Computed properties of RuBiAs (P21/c)

The starting structure is a calculated one from the Alexandria database (agm001018641).

r2SCAN: meta-GGA DFT (our DFT code), gave the structure
HSE06: hybrid DFT (our DFT code), at the r2SCAN geometry
PBEsol: plane-wave DFT (our DFT code), relaxed for itself
SevenNet-0: machine-learned potential, relaxed for itself

Computing times, on virtual CPUs of a shared AMD EPYC server
Method | k-points | One run
r2SCAN (our DFT code) | 6×5×6 | 69 s on 2 CPUs
r2SCAN (VASP) | 6×5×6 | not given
PBEsol (our DFT code) | 6×5×6 | 84 s on 1 CPU
r2SCAN+SOC (our DFT code) | 6×5×6 | 96 s on 6 CPUs
HSE06 (our DFT code) | 6×5×6 | 68 s on 12 CPUs
SevenNet-0 | n/a | under 1 s on 1 CPU
One run is the wall time to compute the 12-atom cell from scratch, at fixed geometry with those k-points, plus any analysis of its bands, orbitals and charges, which differs between methods.

HSE06 tends to make a metal's bands too wide and its moments too large, so a GGA is often nearer to measurement. The density of states is a broadened average over interpolated bands, and can be 20% or more from the value at the Fermi level itself.

data_RuBiAs
_symmetry_space_group_name_H-M 'P21/c'
_symmetry_Int_Tables_number 14
_cell_length_a 6.481
_cell_length_b 6.46
_cell_length_c 6.551
_cell_angle_alpha 90
_cell_angle_beta 111.71
_cell_angle_gamma 90
loop_
_atom_site_label
_atom_site_fract_x
_atom_site_fract_y
_atom_site_fract_z
As1 0.1432 0.3487 0.3389
Ru1 0.199 0.019 0.1955
Bi1 0.3556 0.6278 0.1333

At 0 K, PBEsol finds no imaginary vibration at the zone centre.

Property | r2SCAN | HSE06 | PBEsol | SevenNet-0
Formation energy (eV/atom) | −0.142 | n/a | −0.116 | −0.224
Volume per atom (Å³) | 21.23 | n/a | 20.78 | 21.61
Bulk modulus (GPa) | n/a | n/a | 114 | 94
Density of states within 0.4 eV of E_F (states/eV per atom) | 0.62 | 0.49 | 0.65 | n/a
Shear modulus (GPa) | n/a | n/a | 40 | 19
Debye temperature from elasticity (K) | n/a | n/a | 240 | 169
Highest phonon at Γ (cm⁻¹) | n/a | n/a | 301 | 241

It has no band gap in r2SCAN, and the states at the Fermi level are mainly Ru d and Bi p. It has none in HSE06 either.